Relaxed structures from a DFT study of Cr on Al's site in Al2O3 (R-3c)

They can include metastable forms and reference structures, such as a clean host or a free molecule. Learned potentials proposed many of the starting structures, and made any amorphous part.

A periodic cell (Al31CrO48, charge +3), relaxed in DD-RSH-CAM:
80
Lattice="-4.7595 -8.2436 0 -9.5189 0 0 -4.7595 -2.7479 -8.6638" pbc="T T T"
Al -9.596 -8.167 -8.493
Al -7.164 -4.23 -8.494
Al -11.789 -4.093 -8.493
Al -14.275 -8.245 -8.418
O -13.298 -9.635 -7.591
O -15.967 -8.396 -7.593
O -11.187 -8.383 -7.583
O -8.809 -6.77 -7.597
O -13.562 -6.701 -7.592
O -10.974 -5.474 -7.597
O -6.18 -5.5 -7.582
O -8.766 -4.246 -7.597
O -11.182 -2.604 -7.582
O -8.778 -9.712 -7.466
O -13.537 -4.027 -7.465
O -6.233 -2.745 -7.468
Cr -4.755 -2.747 -6.775
Al -7.172 -6.888 -6.743
Al -11.893 -6.833 -6.743
Al -9.485 -2.773 -6.743
Al -9.517 -5.496 -6.254
Al -16.555 -9.612 -6.194
Al -11.952 -9.534 -6.194
Al -14.321 -5.587 -6.193
O -10.265 -9.767 -5.401
O -14.954 -9.738 -5.404
O -7.877 -8.161 -5.444
O -12.648 -8.089 -5.404
O -15.227 -6.912 -5.404
O -10.451 -6.871 -5.43
O -12.643 -5.588 -5.443
O -7.858 -5.621 -5.431
O -10.241 -4.001 -5.43
O -5.447 -4.01 -5.404
O -12.839 -2.715 -5.405
O -8.029 -2.745 -5.445
Al -9.504 -8.221 -4.569
Al -11.882 -4.146 -4.568
Al -7.165 -4.125 -4.569
Al -14.277 -8.245 -4.53
Al -11.897 -6.874 -4.089
Al -7.132 -6.871 -4.088
Al -9.518 -2.747 -4.088
Al -4.757 -2.749 -4.023
O -10.965 -8.247 -3.263
O -8.775 -6.989 -3.257
O -11.18 -5.392 -3.256
O -6.412 -5.375 -3.264
O -8.595 -4.11 -3.256
O -11.172 -2.868 -3.263
O -6.209 -8.25 -3.236
O -13.552 -6.985 -3.237
O -3.832 -4.133 -3.242
O -6.417 -2.86 -3.242
O -8.788 -1.256 -3.237
O -4.021 -1.255 -3.242
Al -9.516 -5.498 -2.441
Al -4.771 -5.506 -2.441
Al -7.137 -1.361 -2.441
Al -2.363 -1.384 -2.44
Al -9.481 -8.256 -1.942
Al -14.277 -8.244 -1.914
Al -11.924 -4.149 -1.943
Al -7.146 -4.086 -1.943
O -10.185 -6.768 -1.098
O -8.083 -5.44 -1.098
O -10.283 -4.286 -1.098
O -5.499 -4.229 -1.1
O -3.107 -2.655 -1.098
O -5.666 -1.367 -1.099
O -7.82 -8.364 -1.047
O -12.619 -8.333 -1.044
O -5.512 -6.768 -1.043
O -12.846 -5.533 -1.047
O -7.884 -2.595 -1.046
O -10.419 -1.392 -1.044
Al -11.79 -6.859 -0.335
Al -7.202 -6.786 -0.334
Al -9.56 -2.848 -0.335
Al -4.758 -2.749 -0.25

A periodic cell (Al31CrO48, charge +2, net moment 1 μB), relaxed in DD-RSH-CAM:
80
Lattice="-4.7595 -8.2436 0 -9.5189 0 0 -4.7595 -2.7479 -8.6638" pbc="T T T"
Al -9.596 -8.144 -8.513
Al -14.246 -8.232 -8.427
Al -7.144 -4.158 -8.443
Al -11.872 -4.099 -8.437
O -13.336 -9.626 -7.584
O -8.749 -9.598 -7.558
O -15.939 -8.383 -7.605
O -11.179 -8.358 -7.584
O -8.805 -6.759 -7.601
O -13.548 -6.737 -7.585
O -10.976 -5.479 -7.586
O -6.2 -5.509 -7.586
O -8.785 -4.241 -7.59
O -6.387 -2.668 -7.55
O -11.19 -2.596 -7.574
O -13.545 -4.181 -7.528
Al -7.158 -6.882 -6.761
Al -11.888 -6.855 -6.739
Al -9.491 -2.77 -6.736
Cr -4.811 -2.832 -6.652
Al -9.522 -5.5 -6.259
Al -16.538 -9.628 -6.218
Al -11.94 -9.588 -6.243
Al -14.29 -5.578 -6.243
O -7.893 -8.191 -5.49
O -10.258 -9.761 -5.405
O -14.957 -9.739 -5.398
O -12.629 -8.122 -5.411
O -15.218 -6.911 -5.415
O -10.444 -6.877 -5.425
O -12.632 -5.612 -5.421
O -7.867 -5.638 -5.425
O -5.487 -4.06 -5.394
O -10.249 -4.007 -5.424
O -8.05 -2.757 -5.419
O -12.84 -2.732 -5.427
Al -9.51 -8.231 -4.573
Al -11.884 -4.148 -4.564
Al -7.17 -4.142 -4.565
Al -14.261 -8.245 -4.544
Al -11.892 -6.876 -4.094
Al -7.123 -6.869 -4.092
Al -9.512 -2.747 -4.082
Al -4.762 -2.75 -3.996
O -10.967 -8.248 -3.252
O -8.772 -6.996 -3.272
O -11.169 -5.389 -3.251
O -6.408 -5.379 -3.261
O -8.591 -4.12 -3.252
O -11.171 -2.864 -3.259
O -6.21 -8.248 -3.25
O -13.546 -6.985 -3.244
O -3.828 -4.128 -3.249
O -6.414 -2.863 -3.238
O -8.781 -1.252 -3.228
O -4.021 -1.259 -3.248
Al -9.505 -5.5 -2.43
Al -4.761 -5.505 -2.444
Al -7.133 -1.37 -2.417
Al -2.36 -1.377 -2.41
Al -9.486 -8.254 -1.94
Al -14.278 -8.237 -1.914
Al -11.899 -4.124 -1.929
Al -7.148 -4.104 -1.928
O -7.844 -8.362 -1.074
O -10.183 -6.757 -1.114
O -5.491 -6.744 -1.071
O -12.825 -5.504 -1.069
O -8.056 -5.477 -1.087
O -10.249 -4.255 -1.091
O -5.491 -4.208 -1.106
O -7.875 -2.6 -1.067
O -3.104 -2.634 -1.089
O -10.43 -1.376 -1.066
O -5.689 -1.351 -1.085
O -12.642 -8.298 -1.014
Al -7.153 -6.853 -0.265
Al -11.775 -6.828 -0.336
Al -9.538 -2.784 -0.277
Al -4.759 -2.718 -0.244

A periodic cell (Al31CrO48, charge +1, net moment 2 μB), relaxed in DD-RSH-CAM:
80
Lattice="-4.7595 -8.2436 0 -9.5189 0 0 -4.7595 -2.7479 -8.6638" pbc="T T T"
Al -14.272 -8.24 -8.431
Al -9.529 -8.219 -8.442
Al -11.862 -4.109 -8.446
Al -7.141 -4.147 -8.445
O -13.334 -9.617 -7.589
O -8.605 -9.614 -7.581
O -15.928 -8.353 -7.588
O -11.169 -8.36 -7.582
O -8.789 -6.751 -7.589
O -13.544 -6.739 -7.59
O -10.966 -5.486 -7.589
O -6.195 -5.493 -7.583
O -13.53 -4.197 -7.572
O -8.779 -4.232 -7.588
O -6.378 -2.654 -7.574
O -11.166 -2.618 -7.584
Al -11.885 -6.854 -6.745
Al -7.143 -6.864 -6.744
Al -9.507 -2.752 -6.744
Cr -4.753 -2.748 -6.72
Al -16.616 -9.593 -6.263
Al -11.926 -9.584 -6.254
Al -14.278 -5.534 -6.257
Al -9.512 -5.491 -6.263
O -14.989 -9.727 -5.419
O -10.247 -9.733 -5.422
O -12.627 -8.116 -5.418
O -7.861 -8.132 -5.425
O -15.202 -6.875 -5.417
O -10.439 -6.865 -5.421
O -12.626 -5.602 -5.427
O -7.858 -5.606 -5.422
O -10.241 -4.002 -5.422
O -5.471 -4.01 -5.423
O -12.824 -2.731 -5.427
O -8.05 -2.739 -5.427
Al -14.273 -8.24 -4.564
Al -9.501 -8.22 -4.57
Al -11.883 -4.136 -4.57
Al -7.155 -4.117 -4.57
Al -11.893 -6.87 -4.095
Al -7.128 -6.862 -4.094
Al -9.518 -2.74 -4.096
Al -4.756 -2.742 -4.036
O -10.961 -8.243 -3.262
O -6.208 -8.238 -3.251
O -13.545 -6.978 -3.251
O -8.779 -6.979 -3.253
O -11.17 -5.38 -3.256
O -6.405 -5.368 -3.261
O -8.59 -4.111 -3.255
O -3.83 -4.118 -3.254
O -11.173 -2.858 -3.263
O -6.407 -2.854 -3.251
O -8.786 -1.254 -3.253
O -4.023 -1.254 -3.252
Al -9.513 -5.491 -2.419
Al -4.757 -5.497 -2.415
Al -7.137 -1.361 -2.416
Al -2.366 -1.369 -2.417
Al -14.273 -8.239 -1.928
Al -9.506 -8.238 -1.926
Al -11.897 -4.123 -1.929
Al -7.135 -4.11 -1.928
O -7.849 -8.356 -1.078
O -12.617 -8.35 -1.084
O -10.232 -6.752 -1.09
O -5.486 -6.753 -1.082
O -12.823 -5.497 -1.083
O -8.062 -5.482 -1.091
O -10.245 -4.24 -1.093
O -5.483 -4.231 -1.09
O -7.864 -2.622 -1.08
O -3.101 -2.634 -1.09
O -10.433 -1.376 -1.083
O -5.674 -1.368 -1.09
Al -11.876 -6.862 -0.265
Al -7.144 -6.846 -0.267
Al -9.521 -2.766 -0.27
Al -4.753 -2.744 -0.244

A periodic cell (Al31CrO48, net moment 3 μB), relaxed in DD-RSH-CAM:
80
Lattice="-4.7595 -8.2436 0 -9.5189 0 0 -4.7595 -2.7479 -8.6638" pbc="T T T"
Al -14.273 -8.238 -8.431
Al -9.51 -8.228 -8.434
Al -11.885 -4.124 -8.435
Al -7.144 -4.119 -8.435
O -13.363 -9.605 -7.587
O -8.552 -9.565 -7.607
O -11.161 -8.353 -7.585
O -15.91 -8.34 -7.586
O -13.542 -6.767 -7.587
O -8.783 -6.742 -7.589
O -10.962 -5.495 -7.59
O -6.206 -5.485 -7.585
O -13.52 -4.284 -7.605
O -8.792 -4.231 -7.588
O -11.169 -2.629 -7.585
O -6.464 -2.621 -7.607
Al -11.89 -6.865 -6.746
Al -7.132 -6.862 -6.746
Al -9.514 -2.743 -6.746
Cr -4.753 -2.742 -6.706
Al -16.637 -9.598 -6.269
Al -11.912 -9.609 -6.27
Al -14.266 -5.512 -6.269
Al -9.512 -5.491 -6.265
O -14.994 -9.727 -5.419
O -10.266 -9.711 -5.394
O -12.622 -8.123 -5.419
O -7.862 -8.124 -5.42
O -15.199 -6.87 -5.418
O -10.438 -6.865 -5.42
O -12.616 -5.606 -5.419
O -7.86 -5.606 -5.421
O -10.239 -4.005 -5.422
O -5.48 -4.034 -5.396
O -12.791 -2.729 -5.395
O -8.059 -2.746 -5.419
Al -14.271 -8.239 -4.575
Al -9.511 -8.229 -4.57
Al -11.883 -4.123 -4.57
Al -7.14 -4.122 -4.571
Al -11.894 -6.865 -4.098
Al -7.132 -6.865 -4.098
Al -9.513 -2.741 -4.098
Al -4.754 -2.742 -4.069
O -6.206 -8.237 -3.255
O -13.544 -6.978 -3.254
O -8.787 -6.975 -3.257
O -11.162 -5.374 -3.258
O -8.587 -4.119 -3.259
O -3.824 -4.115 -3.251
O -8.786 -1.253 -3.255
O -4.028 -1.251 -3.25
O -10.97 -8.233 -3.249
O -6.408 -5.38 -3.248
O -11.159 -2.855 -3.247
O -6.406 -2.859 -3.249
Al -9.512 -5.49 -2.411
Al -4.749 -5.492 -2.413
Al -7.136 -1.37 -2.413
Al -2.372 -1.365 -2.413
Al -14.272 -8.239 -1.928
Al -9.518 -8.239 -1.931
Al -11.89 -4.113 -1.931
Al -7.131 -4.122 -1.931
O -12.62 -8.355 -1.084
O -7.868 -8.355 -1.102
O -10.243 -6.751 -1.091
O -5.479 -6.752 -1.085
O -12.814 -5.484 -1.101
O -8.057 -5.495 -1.09
O -10.237 -4.229 -1.091
O -5.478 -4.234 -1.087
O -7.856 -2.637 -1.103
O -3.1 -2.628 -1.088
O -10.438 -1.368 -1.084
O -5.68 -1.371 -1.087
Al -11.892 -6.855 -0.249
Al -7.14 -6.871 -0.249
Al -9.502 -2.748 -0.249
Al -4.752 -2.743 -0.245

A periodic cell (Al31CrO48, charge -1, net moment 4 μB), relaxed in DD-RSH-CAM:
80
Lattice="-4.7595 -8.2436 0 -9.5189 0 0 -4.7595 -2.7479 -8.6638" pbc="T T T"
Al -14.264 -8.241 -8.42
Al -9.501 -8.215 -8.432
Al -11.891 -4.131 -8.428
Al -7.156 -4.128 -8.433
O -13.382 -9.606 -7.579
O -8.448 -9.416 -7.64
O -11.158 -8.359 -7.581
O -15.863 -8.318 -7.575
O -13.539 -6.796 -7.579
O -8.777 -6.724 -7.586
O -10.963 -5.508 -7.585
O -6.216 -5.486 -7.574
O -13.495 -4.38 -7.627
O -8.808 -4.232 -7.587
O -11.172 -2.634 -7.584
O -6.562 -2.626 -7.635
Cr -4.758 -2.742 -6.821
Al -11.901 -6.877 -6.741
Al -7.123 -6.872 -6.738
Al -9.523 -2.742 -6.741
Al -16.664 -9.607 -6.272
Al -11.903 -9.633 -6.264
Al -9.517 -5.5 -6.262
Al -14.278 -5.485 -6.244
O -15.003 -9.735 -5.412
O -10.303 -9.705 -5.357
O -12.628 -8.134 -5.412
O -7.864 -8.123 -5.406
O -15.204 -6.88 -5.403
O -10.441 -6.874 -5.417
O -12.613 -5.619 -5.41
O -7.874 -5.619 -5.407
O -10.242 -4.014 -5.418
O -8.071 -2.76 -5.407
O -12.768 -2.737 -5.372
O -5.505 -4.135 -5.264
Al -9.524 -8.254 -4.57
Al -14.277 -8.247 -4.575
Al -11.891 -4.12 -4.573
Al -7.148 -4.143 -4.551
Al -11.898 -6.87 -4.097
Al -7.14 -6.876 -4.089
Al -4.773 -2.769 -4.141
Al -9.517 -2.747 -4.096
O -13.55 -6.985 -3.251
O -8.8 -6.985 -3.253
O -11.159 -5.379 -3.262
O -8.597 -4.131 -3.255
O -4.041 -1.263 -3.254
O -10.986 -8.233 -3.23
O -6.212 -8.247 -3.247
O -6.432 -5.415 -3.194
O -3.817 -4.115 -3.245
O -11.153 -2.857 -3.233
O -6.416 -2.873 -3.234
O -8.79 -1.26 -3.248
Al -9.519 -5.498 -2.406
Al -4.745 -5.492 -2.413
Al -7.139 -1.387 -2.408
Al -2.39 -1.369 -2.414
Al -14.277 -8.247 -1.918
Al -9.532 -8.247 -1.938
Al -11.89 -4.108 -1.942
Al -7.13 -4.135 -1.925
O -12.629 -8.359 -1.072
O -7.886 -8.359 -1.122
O -10.246 -6.752 -1.093
O -5.473 -6.762 -1.069
O -12.805 -5.47 -1.133
O -8.065 -5.503 -1.08
O -10.237 -4.232 -1.094
O -5.477 -4.235 -1.079
O -7.856 -2.653 -1.113
O -3.107 -2.628 -1.085
O -10.443 -1.375 -1.075
O -5.686 -1.377 -1.081
Al -7.15 -6.885 -0.242
Al -11.89 -6.83 -0.247
Al -9.497 -2.763 -0.233
Al -4.757 -2.744 -0.237

A periodic cell (Al31CrO48, charge -2, net moment 5 μB), relaxed in DD-RSH-CAM:
80
Lattice="-4.7595 -8.2436 0 -9.5189 0 0 -4.7595 -2.7479 -8.6638" pbc="T T T"
Al -14.276 -8.244 -8.42
Al -9.511 -8.214 -8.419
Al -11.873 -4.142 -8.418
Al -7.166 -4.134 -8.419
O -13.431 -9.581 -7.577
O -8.417 -9.352 -7.623
O -11.164 -8.358 -7.577
O -15.856 -8.307 -7.577
O -13.541 -6.844 -7.577
O -8.773 -6.721 -7.583
O -10.949 -5.528 -7.583
O -6.213 -5.493 -7.577
O -13.404 -4.52 -7.621
O -8.827 -4.239 -7.582
O -11.172 -2.636 -7.577
O -6.728 -2.617 -7.623
Cr -4.759 -2.746 -7.223
Al -11.915 -6.885 -6.736
Al -7.114 -6.881 -6.736
Al -9.518 -2.725 -6.736
Al -9.516 -5.498 -6.261
Al -11.853 -9.653 -6.247
Al -16.709 -9.641 -6.247
Al -14.268 -5.442 -6.248
O -15.011 -9.732 -5.399
O -12.623 -8.14 -5.399
O -7.856 -8.111 -5.393
O -15.196 -6.867 -5.398
O -10.438 -6.867 -5.409
O -12.609 -5.63 -5.392
O -7.869 -5.613 -5.409
O -10.241 -4.016 -5.41
O -8.084 -2.754 -5.392
O -10.321 -9.659 -5.292
O -5.512 -4.116 -5.291
O -12.717 -2.722 -5.291
Al -14.276 -8.246 -4.574
Al -9.522 -8.244 -4.561
Al -11.891 -4.119 -4.561
Al -7.135 -4.13 -4.56
Al -4.758 -2.749 -4.254
Al -11.898 -6.871 -4.091
Al -7.136 -6.872 -4.091
Al -9.517 -2.747 -4.092
O -8.798 -6.973 -3.254
O -11.155 -5.38 -3.255
O -8.597 -4.135 -3.255
O -10.993 -8.217 -3.199
O -6.21 -8.245 -3.241
O -13.55 -6.985 -3.24
O -6.423 -5.414 -3.199
O -3.818 -4.118 -3.246
O -11.133 -2.857 -3.199
O -6.412 -2.877 -3.245
O -8.79 -1.258 -3.24
O -4.041 -1.25 -3.246
Al -9.516 -5.497 -2.401
Al -4.739 -5.484 -2.411
Al -7.134 -1.397 -2.411
Al -2.397 -1.367 -2.411
Al -9.535 -8.251 -1.942
Al -14.276 -8.246 -1.901
Al -11.892 -4.105 -1.942
Al -7.123 -4.136 -1.942
O -12.625 -8.36 -1.058
O -7.896 -8.359 -1.136
O -10.249 -6.753 -1.094
O -5.485 -6.761 -1.059
O -12.804 -5.471 -1.137
O -8.064 -5.504 -1.093
O -10.237 -4.237 -1.093
O -5.476 -4.237 -1.077
O -7.85 -2.665 -1.137
O -3.11 -2.631 -1.077
O -10.441 -1.375 -1.059
O -5.686 -1.384 -1.076
Al -7.188 -6.886 -0.227
Al -11.884 -6.82 -0.227
Al -9.477 -2.786 -0.225
Al -4.756 -2.75 -0.231

A periodic cell (Al31CrO48, charge -3, net moment 4 μB), relaxed in DD-RSH-CAM:
80
Lattice="-4.7595 -8.2436 0 -9.5189 0 0 -4.7595 -2.7479 -8.6638" pbc="T T T"
Al -9.55 -8.264 -8.406
Al -14.313 -8.245 -8.443
Al -11.881 -4.152 -8.447
O -11.36 -10.612 -7.719
O -6.247 -5.788 -7.739
O -13.45 -4.429 -7.683
Al -6.872 -4.108 -7.672
O -13.458 -9.573 -7.593
O -8.567 -9.577 -7.63
O -15.934 -8.415 -7.595
O -11.177 -8.251 -7.569
O -13.543 -6.825 -7.618
O -8.794 -6.764 -7.578
O -10.926 -5.486 -7.591
O -11.18 -2.672 -7.588
O -8.74 -4.229 -7.54
Al -11.933 -6.819 -6.768
Al -7.146 -6.977 -6.749
Cr -4.976 -2.96 -6.658
Al -9.529 -2.716 -6.742
Al -16.749 -9.702 -6.289
Al -11.876 -9.551 -6.319
Al -9.518 -5.504 -6.268
Al -14.333 -5.388 -6.284
O -15.04 -9.742 -5.423
O -7.884 -8.156 -5.433
O -12.653 -8.113 -5.415
O -15.222 -6.879 -5.427
O -10.449 -6.859 -5.413
O -12.621 -5.611 -5.437
O -7.86 -5.624 -5.425
O -10.239 -4.018 -5.418
O -8.082 -2.711 -5.429
O -10.34 -9.681 -5.325
O -12.772 -2.778 -5.34
O -5.367 -4.15 -5.011
Al -9.538 -8.256 -4.582
Al -14.303 -8.247 -4.588
Al -11.892 -4.13 -4.551
Al -7.108 -4.097 -4.634
Al -11.914 -6.873 -4.124
Al -7.14 -6.876 -4.091
Al -9.532 -2.741 -4.103
Al -4.729 -2.743 -4.084
O -6.212 -8.248 -3.261
O -13.554 -6.979 -3.262
O -8.823 -6.959 -3.314
O -11.161 -5.399 -3.282
O -8.587 -4.122 -3.293
O -8.789 -1.254 -3.276
O -4.049 -1.25 -3.258
O -10.999 -8.226 -3.234
O -6.447 -5.428 -3.185
O -3.772 -4.142 -3.197
O -11.137 -2.865 -3.229
O -6.417 -2.849 -3.22
Al -9.522 -5.492 -2.436
Al -4.75 -5.491 -2.402
Al -7.151 -1.385 -2.417
Al -2.397 -1.374 -2.252
Al -9.551 -8.238 -1.964
Al -7.12 -4.128 -1.966
Al -14.29 -8.253 -1.926
Al -11.904 -4.118 -1.931
O -7.934 -8.274 -1.238
O -3.147 -2.679 -1.169
O -12.623 -8.374 -1.108
O -10.279 -6.763 -1.112
O -5.49 -6.743 -1.113
O -12.812 -5.508 -1.104
O -8.084 -5.493 -1.129
O -10.226 -4.269 -1.146
O -5.476 -4.235 -1.086
O -7.854 -2.668 -1.145
O -10.402 -1.373 -1.105
O -5.677 -1.375 -1.078
Al -7.213 -6.898 -0.369
Al -9.51 -2.769 -0.273
Al -4.676 -2.733 -0.257
Al -11.934 -6.875 -0.236

A periodic cell (Al31CrO48, charge -3, net moment 6 μB), relaxed in DD-RSH-CAM:
80
Lattice="-4.7595 -8.2436 0 -9.5189 0 0 -4.7595 -2.7479 -8.6638" pbc="T T T"
Al -14.276 -8.244 -8.419
Al -9.512 -8.216 -8.417
Al -11.873 -4.141 -8.417
Al -7.165 -4.135 -8.417
O -13.435 -9.581 -7.578
O -8.415 -9.349 -7.619
O -11.166 -8.359 -7.571
O -15.854 -8.305 -7.577
O -13.54 -6.846 -7.578
O -8.775 -6.722 -7.583
O -10.95 -5.526 -7.583
O -6.212 -5.495 -7.572
O -13.403 -4.523 -7.618
O -8.826 -4.241 -7.583
O -11.171 -2.635 -7.572
O -6.733 -2.618 -7.618
Cr -4.76 -2.747 -7.244
Al -11.915 -6.884 -6.736
Al -7.116 -6.881 -6.736
Al -9.518 -2.727 -6.737
Al -9.517 -5.497 -6.261
Al -11.85 -9.653 -6.243
Al -16.709 -9.642 -6.244
Al -14.269 -5.439 -6.244
O -15.01 -9.733 -5.4
O -12.622 -8.139 -5.401
O -7.857 -8.113 -5.395
O -15.196 -6.866 -5.4
O -10.437 -6.867 -5.408
O -12.61 -5.628 -5.395
O -7.87 -5.611 -5.409
O -10.242 -4.016 -5.409
O -8.082 -2.753 -5.394
O -10.316 -9.661 -5.293
O -5.511 -4.11 -5.292
O -12.722 -2.723 -5.294
Al -14.276 -8.245 -4.574
Al -9.523 -8.244 -4.56
Al -11.891 -4.118 -4.56
Al -7.134 -4.13 -4.56
Al -4.757 -2.75 -4.254
Al -11.899 -6.869 -4.091
Al -7.137 -6.874 -4.091
Al -9.514 -2.748 -4.091
O -8.799 -6.973 -3.255
O -11.155 -5.379 -3.255
O -8.596 -4.137 -3.255
O -10.99 -8.216 -3.202
O -6.209 -8.245 -3.245
O -13.551 -6.986 -3.244
O -6.426 -5.412 -3.202
O -3.816 -4.118 -3.247
O -11.135 -2.861 -3.202
O -6.413 -2.879 -3.247
O -8.79 -1.256 -3.243
O -4.043 -1.249 -3.248
Al -9.516 -5.497 -2.401
Al -4.738 -5.483 -2.416
Al -7.134 -1.399 -2.415
Al -2.399 -1.366 -2.416
Al -9.536 -8.251 -1.939
Al -14.276 -8.245 -1.89
Al -11.892 -4.104 -1.939
Al -7.122 -4.136 -1.938
O -12.619 -8.363 -1.061
O -7.899 -8.362 -1.135
O -10.25 -6.752 -1.091
O -5.484 -6.753 -1.062
O -12.805 -5.468 -1.134
O -8.065 -5.506 -1.09
O -10.235 -4.237 -1.09
O -5.476 -4.237 -1.075
O -7.846 -2.665 -1.134
O -3.11 -2.63 -1.075
O -10.445 -1.379 -1.062
O -5.686 -1.384 -1.075
Al -7.186 -6.89 -0.227
Al -11.887 -6.82 -0.226
Al -9.476 -2.783 -0.226
Al -4.757 -2.75 -0.235
